Relaxed structures: La3IrNi2Sn3

One point defect at a time was put into La3IrNi2Sn3: Sn vacancy; Ir-on-La antisite. The perfect cell has 27 atoms. Its lattice was held, and the atoms relaxed.

La3IrNi2Sn3 (P31m), relaxed in r2SCAN:
{"group": "P31m", "cell": {"a": 7.484, "c": 4.185}, "sites": [["Ir", "1a", 0, 0, 0.9999], ["La", "3c", 0, 0.5833, 0], ["Ni", "2b", "1/3", "2/3", 0.5002], ["Sn", "3c", 0, 0.2491, 0.4999]]}

La3IrNi2Sn3 (P31m), relaxed in PBEsol:
{"group": "P31m", "cell": {"a": 7.381, "c": 4.158}, "sites": [["Ir", "1a", 0, 0, 0.9999], ["La", "3c", 0, 0.5827, 0], ["Ni", "2b", "1/3", "2/3", 0.5002], ["Sn", "3c", 0, 0.2508, 0.4999]]}

A neutral Sn vacancy in La3IrNi2Sn3 (P31m), 27-atom cell, relaxed in r2SCAN:
26
Lattice="3.7418 -6.481 -4.1849 -7.4836 0 -4.1849 3.7418 6.481 -4.1849" pbc="T T T"
Sn -0.902 -1.618 -10.458
Sn 1.852 -0.027 -10.458
La 1.574 -2.726 -8.359
La -3.007 0.035 -8.424
La 1.474 2.622 -8.424
La -2.174 3.766 -8.429
Ir -3.651 6.324 -8.401
La -2.215 -3.809 -8.334
Ir 0.097 -0.168 -8.34
La 4.406 0.014 -8.334
Ni -3.664 -1.821 -6.314
Sn -0.926 1.603 -6.309
Ni -3.735 2.159 -6.296
Ni 3.409 2.263 -6.314
Ni -0.002 4.314 -6.296
Sn 2.817 -4.88 -6.223
Ni -0.008 -4.334 -6.226
Ni 3.757 -2.159 -6.226
Sn -0.917 -1.644 -6.229
Sn 1.882 -0.028 -6.229
La -3.131 0.03 -4.179
Ir -0.003 0.004 -4.177
La 1.54 2.727 -4.179
La 1.567 -2.715 -4.131
Sn -0.982 -1.605 -2.145
Sn 1.881 0.048 -2.145

A neutral Sn vacancy in La3IrNi2Sn3 (P31m), 27-atom cell, relaxed in PBEsol:
26
Lattice="3.6907 -6.3924 -4.1576 -7.3814 0 -4.1576 3.6907 6.3924 -4.1576" pbc="T T T"
Sn -0.894 -1.605 -10.388
Sn 1.837 -0.029 -10.388
La -2.967 0.043 -8.367
La 1.446 2.591 -8.367
La -2.139 3.704 -8.394
La -2.19 -3.751 -8.273
La 1.555 -2.693 -8.302
Ir 0.086 -0.149 -8.283
La 4.344 0.021 -8.273
Ir -3.603 6.241 -8.349
Ni -3.618 -1.824 -6.275
Sn -0.921 1.595 -6.261
Ni -3.681 2.138 -6.253
Ni 3.388 2.221 -6.275
Ni -0.011 4.257 -6.253
Sn 2.772 -4.802 -6.188
Ni -0.005 -4.279 -6.186
Ni 3.709 -2.135 -6.186
Sn -0.904 -1.634 -6.185
Sn 1.867 -0.035 -6.185
La -3.099 0.029 -4.158
Ir -0.007 0.013 -4.151
La 1.524 2.699 -4.158
La 1.551 -2.687 -4.089
Sn -0.981 -1.588 -2.137
Sn 1.866 0.056 -2.137

A neutral Ir-on-La antisite in La3IrNi2Sn3 (P31m), 27-atom cell, relaxed in r2SCAN:
27
Lattice="3.7418 -6.481 -4.1849 -7.4836 0 -4.1849 3.7418 6.481 -4.1849" pbc="T T T"
Sn -0.962 -1.619 -10.507
Sn 1.883 0.024 -10.507
Sn -0.944 1.636 -10.537
La 1.55 -2.684 -8.457
La -2.297 -3.727 -8.4
La -3.16 -0.072 -8.396
Ir -0.003 0.006 -8.415
La 4.377 0.126 -8.4
La 1.643 2.701 -8.396
La -2.2 3.81 -8.398
Ni -0.008 -4.357 -6.431
Ni -3.722 -2.201 -6.375
Ni 3.777 -2.172 -6.431
Ni 3.767 2.123 -6.375
Sn 2.752 -4.767 -6.256
Sn -0.854 -1.683 -6.309
Sn 1.885 -0.102 -6.309
Sn -0.9 1.559 -6.313
Ni -3.719 2.1 -6.335
Ni 0.041 4.27 -6.335
Ir 3.722 -6.447 -4.185
Ir 0.095 -0.164 -4.21
La -3.068 0.008 -4.221
La 1.527 2.661 -4.221
Ir 1.45 -2.512 -2.966
Sn -0.965 -1.543 -2.087
Sn 1.818 0.064 -2.087

A neutral Ir-on-La antisite in La3IrNi2Sn3 (P31m), 27-atom cell, relaxed in PBEsol:
27
Lattice="3.6907 -6.3924 -4.1576 -7.3814 0 -4.1576 3.6907 6.3924 -4.1576" pbc="T T T"
Sn -0.939 1.626 -10.476
Sn -0.946 -1.616 -10.438
Sn 1.872 0.011 -10.438
La 1.535 -2.659 -8.4
Ir 0.002 -0.003 -8.36
La -2.165 3.749 -8.37
La -2.261 -3.675 -8.341
La -3.115 -0.067 -8.345
La 4.313 0.121 -8.341
La 1.615 2.665 -8.345
Ni -0.005 -4.292 -6.363
Ni 3.72 -2.142 -6.363
Ni -3.66 -2.151 -6.323
Sn -0.849 -1.669 -6.265
Sn 1.871 -0.099 -6.265
Sn -0.895 1.55 -6.274
Ni -3.662 2.087 -6.295
Ni 3.693 2.094 -6.323
Ni 0.024 4.215 -6.295
Sn 2.705 -4.685 -6.194
Ir 3.681 -6.376 -4.158
Ir 0.093 -0.161 -4.18
La -3.023 0.013 -4.187
La 1.5 2.624 -4.187
Ir 1.422 -2.464 -3.036
Sn -0.963 -1.543 -2.066
Sn 1.818 0.062 -2.066
